Relaxed structures: GeO2

In GeO2, one O atom in 32 was replaced by Se or Te. All runs used one cell of 48 atoms, in which the atoms and the lattice relaxed.

Se substituting for O in GeO2 (P42/mnm), 1 in 32, relaxed in HSE06:
48
Lattice="-4.4301 4.4872 5.7605 4.4918 4.5502 5.7605 -4.4301 4.4872 -5.7605" pbc="T T T"
Ge -4.404 4.516 -2.894
O -3.055 5.886 -2.871
O -3.562 3.643 -1.467
Ge -6.618 6.729 -1.466
Ge -2.249 6.689 -1.458
O -1.387 3.135 -0.011
Ge -4.405 4.494 -0.011
O -3.102 5.872 -0.011
O -1.392 7.518 -0.011
O -5.762 7.619 -0.011
Ge -0.088 8.724 -0.011
Ge -4.348 8.97 -0.011
O -3.562 3.643 1.446
O -0.86 5.386 1.423
Ge -6.618 6.729 1.445
Ge -2.249 6.689 1.437
O -3.518 8.128 1.432
O -5.195 9.847 1.441
O 0.964 3.83 1.456
O 0.893 8.107 1.46
O -0.905 9.778 1.468
O -3.055 5.886 2.85
O -1.282 7.611 2.818
O -1.311 3.105 2.859
Ge -4.404 4.516 2.873
Ge 0.065 4.535 2.854
O 1.403 5.963 2.881
O -5.741 7.592 2.881
Ge -4.365 9.022 2.885
O -3.027 10.451 2.858
Ge -1.974 6.807 4.233
O 0.912 3.641 4.307
O -0.765 5.36 4.298
Ge 2.277 6.789 4.309
O -3.466 8.317 4.283
O -5.29 9.873 4.316
O -0.798 9.892 4.306
O 1.402 5.923 5.75
Se -3.448 6.123 5.75
O -1.183 7.666 5.75
Ge -4.367 9.07 5.75
O -3.017 10.474 5.75
Ge 2.277 6.789 7.191
O -0.798 9.892 7.194
Ge -1.974 6.807 7.267
O -1.282 7.611 8.682
O 0.893 8.107 10.04
O -0.905 9.778 10.032

Se substituting for O in GeO2 (P42/mnm), 1 in 32, relaxed in PBEsol:
48
Lattice="-4.4476 4.5169 5.8062 4.5002 4.5712 5.8062 -4.4476 4.5169 -5.8062" pbc="T T T"
Ge -4.424 4.545 -2.916
O -3.075 5.928 -2.898
O -3.57 3.671 -1.48
Ge -2.262 6.731 -1.471
Ge -6.638 6.77 -1.48
O -1.401 3.164 -0.011
Ge -4.42 4.521 -0.011
O -3.122 5.916 -0.011
O -1.395 7.557 -0.011
O -5.778 7.66 -0.011
Ge -0.073 8.761 -0.011
Ge -4.368 9.021 -0.011
O -0.873 5.416 1.438
O -3.529 8.18 1.445
O -5.232 9.894 1.449
O -3.57 3.671 1.459
O 0.971 3.857 1.463
Ge -2.262 6.731 1.45
Ge -6.638 6.77 1.458
O 0.904 8.157 1.476
O -0.921 9.831 1.479
O -1.286 7.652 2.842
O -1.308 3.119 2.879
Ge -4.424 4.545 2.895
Ge 0.058 4.556 2.877
O -3.075 5.928 2.877
O 1.394 5.998 2.905
O -5.756 7.635 2.906
Ge -4.39 9.072 2.908
O -3.053 10.515 2.88
O 0.918 3.663 4.34
O -0.785 5.377 4.336
Ge -1.991 6.841 4.27
Ge 2.274 6.824 4.343
O -3.476 8.374 4.322
O -5.321 9.933 4.347
O -0.814 9.943 4.341
O 1.396 5.958 5.796
Se -3.519 6.199 5.796
O -1.187 7.704 5.796
Ge -4.392 9.138 5.796
O -3.044 10.544 5.796
Ge 2.274 6.824 7.249
O -0.814 9.943 7.25
Ge -1.991 6.841 7.321
O -1.286 7.652 8.749
O 0.904 8.157 10.115
O -0.921 9.831 10.112

Se substituting for O in GeO2 (P42/mnm), 1 in 32, relaxed in r2SCAN:
48
Lattice="-4.4268 4.49 5.7799 4.49 4.5546 5.7799 -4.4268 4.49 -5.7799" pbc="T T T"
Ge -4.403 4.516 -2.904
O -3.057 5.892 -2.881
O -3.555 3.646 -1.472
Ge -6.612 6.732 -1.471
Ge -2.246 6.694 -1.463
O -1.382 3.144 -0.011
Ge -4.401 4.497 -0.011
O -3.103 5.876 -0.011
O -1.386 7.52 -0.011
O -5.754 7.624 -0.011
Ge -0.085 8.729 -0.011
Ge -4.347 8.98 -0.011
O -0.86 5.389 1.429
Ge -2.247 6.694 1.441
O -3.51 8.134 1.436
O -5.195 9.855 1.447
O -3.555 3.646 1.451
O 0.974 3.833 1.463
Ge -6.612 6.732 1.45
O 0.897 8.111 1.467
O -0.911 9.782 1.474
O -1.274 7.616 2.827
O -1.304 3.108 2.868
Ge -4.403 4.516 2.883
Ge 0.067 4.539 2.866
O -3.057 5.892 2.86
O 1.399 5.969 2.891
O -5.731 7.598 2.891
Ge -4.36 9.029 2.893
O -3.028 10.459 2.867
Ge -1.979 6.82 4.246
O 0.917 3.644 4.323
O -0.768 5.365 4.312
Ge 2.277 6.796 4.323
O -3.453 8.323 4.295
O -5.287 9.879 4.33
O -0.8 9.899 4.321
O 1.399 5.932 5.769
Se -3.445 6.12 5.769
O -1.178 7.673 5.769
Ge -4.363 9.076 5.769
O -3.018 10.481 5.769
Ge 2.277 6.796 7.216
O -0.8 9.899 7.218
Ge -1.979 6.82 7.293
O -1.274 7.616 8.712
O 0.897 8.111 10.072
O -0.911 9.782 10.064

Te substituting for O in GeO2 (P42/mnm), 1 in 32, relaxed in HSE06:
48
Lattice="-4.5969 4.5447 5.7857 4.5487 4.495 5.7857 -4.5969 4.5447 -5.7857" pbc="T T T"
Ge -4.546 4.546 -2.859
O -3.244 5.928 -2.835
Ge -2.321 2.35 -1.476
Ge -2.378 6.711 -1.461
O -1.401 3.177 0.004
Ge -4.606 4.592 0.004
Ge -0.136 4.651 0.004
O -3.184 5.868 0.004
O -5.995 7.523 0.004
O -1.517 7.588 0.004
Ge -4.383 9.051 0.004
O -3.656 8.114 1.446
O -5.229 9.911 1.399
Ge -2.321 2.35 1.484
O 0.768 3.766 1.465
O -0.948 5.433 1.481
Ge -2.378 6.711 1.468
O 0.778 8.054 1.598
O -1.041 9.92 1.551
O -3.244 5.928 2.842
Ge -4.62 9.094 2.847
O -1.419 3.169 2.911
Ge -4.546 4.546 2.867
Ge -0.023 4.549 2.947
O 1.416 5.886 2.895
O -6.016 7.713 2.882
O -1.477 7.666 2.882
O -3.181 10.431 2.898
O 0.941 3.569 4.347
Ge -2.427 7.147 4.282
O -3.829 8.311 4.328
O -0.917 9.897 4.321
O -5.545 9.978 4.312
Ge -2.376 11.294 4.333
O -0.632 5.366 4.394
O 0.828 8.15 4.378
Ge 4.011 4.554 5.789
Te -2.82 5.279 5.789
O 1.55 5.883 5.789
O -1.475 7.867 5.789
O -3.28 10.44 5.789
O 0.828 8.15 7.201
Ge -2.376 11.294 7.246
Ge -2.427 7.147 7.297
O -0.917 9.897 7.258
O -1.477 7.666 8.697
O 0.778 8.054 9.981
O -1.041 9.92 10.028

Te substituting for O in GeO2 (P42/mnm), 1 in 32, relaxed in PBEsol:
48
Lattice="-4.6063 4.5608 5.8444 4.5463 4.4992 5.8444 -4.6063 4.5608 -5.8444" pbc="T T T"
Ge -4.556 4.552 -2.888
O -3.245 5.939 -2.863
Ge -2.335 2.369 -1.492
O -5.482 5.433 -1.48
Ge -2.385 6.73 -1.475
O -1.404 3.18 0.004
Ge -4.623 4.613 0.004
Ge -0.126 4.656 0.004
O -3.198 5.886 0.004
O -5.976 7.566 0.004
O -1.528 7.613 0.004
Ge -4.425 9.047 0.004
O -5.273 9.945 1.407
Ge -2.335 2.369 1.5
O 0.77 3.772 1.477
O -5.482 5.433 1.488
O -0.952 5.451 1.49
Ge -2.385 6.73 1.483
O -3.673 8.138 1.468
O 0.796 8.08 1.609
O -1.064 9.967 1.595
O -1.42 3.184 2.939
Ge -4.556 4.552 2.896
O -3.245 5.939 2.871
O 1.391 5.903 2.929
O -6.027 7.744 2.913
O -1.474 7.686 2.91
Ge -4.636 9.125 2.878
O -3.216 10.464 2.923
Ge -0.03 4.564 2.974
Ge -2.428 7.13 4.33
O 0.933 3.577 4.384
O -0.667 5.384 4.445
O 0.813 8.167 4.426
O -3.836 8.332 4.375
O -5.558 10.012 4.362
Ge -2.377 11.313 4.368
Ge 3.929 4.625 5.848
Te -2.848 5.22 5.848
O 1.562 5.863 5.848
O -1.476 7.875 5.848
O -3.275 10.48 5.848
O 0.813 8.167 7.27
Ge -2.377 11.313 7.328
Ge -2.428 7.13 7.367
O -1.474 7.686 8.787
O 0.796 8.08 10.088
O -1.064 9.967 10.102

Te substituting for O in GeO2 (P42/mnm), 1 in 32, relaxed in r2SCAN:
48
Lattice="-4.5971 4.5471 5.8157 4.5367 4.4852 5.8157 -4.5971 4.5471 -5.8157" pbc="T T T"
Ge -4.548 4.537 -2.871
O -3.246 5.922 -2.845
Ge -2.329 2.355 -1.484
O -5.47 5.41 -1.472
Ge -2.382 6.71 -1.467
O -1.401 3.174 0.004
Ge -4.611 4.596 0.004
Ge -0.13 4.65 0.004
O -3.191 5.867 0.004
O -5.962 7.536 0.004
O -1.522 7.591 0.004
Ge -4.419 9.023 0.004
O -5.246 9.914 1.407
Ge -2.329 2.355 1.491
O 0.769 3.764 1.471
O -5.47 5.41 1.479
O -0.952 5.437 1.484
Ge -2.382 6.71 1.475
O -3.66 8.112 1.457
O 0.786 8.042 1.618
O -1.062 9.924 1.579
O -1.414 3.172 2.922
Ge -4.548 4.537 2.879
O -3.246 5.922 2.853
O 1.4 5.877 2.911
O -6.011 7.719 2.902
O -1.48 7.665 2.9
Ge -4.622 9.099 2.863
O -3.197 10.425 2.912
Ge -0.025 4.552 2.96
Ge -2.433 7.126 4.304
O -5.549 9.984 4.34
Ge -2.374 11.288 4.349
O 0.937 3.565 4.367
O -0.649 5.367 4.417
O 0.813 8.138 4.406
O -3.828 8.312 4.353
Ge 3.937 4.593 5.82
Te -2.855 5.248 5.82
O 1.548 5.853 5.82
O -1.481 7.853 5.82
O -3.273 10.448 5.82
O 0.813 8.138 7.233
Ge -2.433 7.126 7.335
Ge -2.374 11.288 7.29
O -1.48 7.665 8.739
O 0.786 8.042 10.021
O -1.062 9.924 10.06
